TaVMo8Ge3Si3 (C2)

TaVMo8Ge3Si3 was modelled from V2Mo8Ge3Si3 (C2; itself made from VMo4Si3 by substitution) by replacing 50% of the V by Ta in an ordered pattern.

How was it computed?
r2SCAN: meta-GGA DFT (our DFT code), gave the structure
PBE: plane-wave DFT (GPAW), relaxed for itself

Computing times, on virtual CPUs of a shared Intel Xeon (Granite Rapids) server
Method | k-points | One run
r2SCAN (our DFT code) | 4×4×7 | 3.8 min on 2 CPUs
r2SCAN (VASP) | 4×4×7 | not given
PBE (GPAW) | 4×4×7 | not given
r2SCAN+rVV10 (VASP) | 4×4×7 | not given
One run is the wall time to compute the 16-atom cell from scratch, at fixed geometry with those k-points, plus any analysis of its bands, orbitals and charges, which differs between methods.

The density of states is a broadened average over interpolated bands, and can be 20% or more from the value at the Fermi level itself. The k-mesh alone can make changes of about 3% in the density of states, so its trend here is hardly resolved.

Where are the atoms?
The crystal is monoclinic (C2). Its primitive cell in POSCAR format:
TaVMo8Ge3Si3
1.0
5.4535 -4.8754 -0.0143
5.4535 4.8754 -0.0143
-2.2022 0 4.3971
Si Ta V Ge Mo
3 1 1 3 8
Direct
0.9994 0.0006 0.5
0.167 0.499 0.568
0.501 0.833 0.432
0.4973 0.5027 0
0.4969 0.5031 0.5
0 0 0
0.8333 0.4994 0.9027
0.5006 0.1667 0.0973
0.6946 0.1463 0.6699
0.3023 0.8454 0.8227
0.1513 0.3053 0.9756
0.8537 0.3054 0.3301
0.8503 0.697 0.5191
0.1546 0.6977 0.1773
0.6947 0.8487 0.0244
0.303 0.1497 0.4809

What does the calculation predict?
Property | Method and value
Formation energy (eV/atom) | r2SCAN gives −0.303, PBE gives −0.302
Volume per atom (Å³) | r2SCAN gives 14.59, PBE gives 14.83
Density of states within 0.4 eV of E_F (states/eV per atom) | r2SCAN gives 0.61, PBE gives 0.68

It has no band gap in r2SCAN, and the states at the Fermi level are mainly Mo d.

What is known of its stability?
At 0 K, the machine-learned potential PET-OMat-S finds no imaginary vibration in a supercell of 32 atoms. Its r2SCAN energy of mixing from V2Mo8Ge3Si3 and Ta2Mo8Ge3Si3 in the C2 structure is −4 meV/atom.